PbSnZn2Te4 (C2/m)

PbSnZn2Te4 was modelled from CdSnZn2Te4 (C2/m; itself made from CdTe by substitution) by replacing Cd by Pb.

How was it computed?
Structure relaxed by r2SCAN in the program VASP. Also run on that structure: the hybrid HSE06 (VASP). Relaxed separately: PBEsol (GPAW) and the machine-learned potential MACE-MPA-0.

Computing times, on virtual CPUs of a shared AMD EPYC server
Method | k-points | One run
r2SCAN (VASP) | 9×9×5 | not given
r2SCAN (GPAW) | 9×9×5 | 14 min on 8 CPUs
PBEsol (GPAW) | 9×9×5 | 4.3 min on 8 CPUs
MS-PBEl (VASP) | 9×9×5 | not given
HSE06 (VASP) | 8×8×4 | not given
MACE-MPA-0 | n/a | under 1 s on 1 CPU
One run is the wall time to compute the 8-atom cell from scratch, at fixed geometry with those k-points, plus any analysis of its bands, orbitals and charges, which differs between methods. HSE06 (VASP) takes its exact exchange from every second k-point along each axis.

A machine-learned potential finds that this structure, once disturbed, distorts and gains at least 106 meV per atom. HSE06 tends to make a metal's bands too wide and its moments too large, so a GGA is often nearer to measurement. The density of states is a broadened average over interpolated bands, and can be 20% or more from the value at the Fermi level itself.

Where are the atoms?
The crystal is monoclinic (C2/m). Its primitive cell in fractional coordinates:
a, b, c = 7.515, 7.515, 7.421 Å; α, β, γ = 99.31°, 99.31°, 33.05°
Zn 0.2492 0.2492 0.749
Zn 0.7508 0.7508 0.251
Pb 0.5 0.5 0.5
Sn 0 0 0
Te 0.1426 0.1426 0.3754
Te 0.6395 0.6395 0.8839
Te 0.3605 0.3605 0.1161
Te 0.8574 0.8574 0.6246

What does the calculation predict?
Formation energy (eV/atom): r2SCAN gives −0.279, PBEsol gives −0.221, MACE-MPA-0 gives −0.278
Volume per atom (Å³): r2SCAN gives 28.17, PBEsol gives 26.87, MACE-MPA-0 gives 29.79
Density of states at E_F (states/eV per atom): r2SCAN gives 0.21, HSE06 gives 0.13, PBEsol gives 0.28

It has no band gap in r2SCAN. It has none in HSE06 either.

What is known of its stability?
At 0 K, MACE-MPA-0 finds it unstable against strain.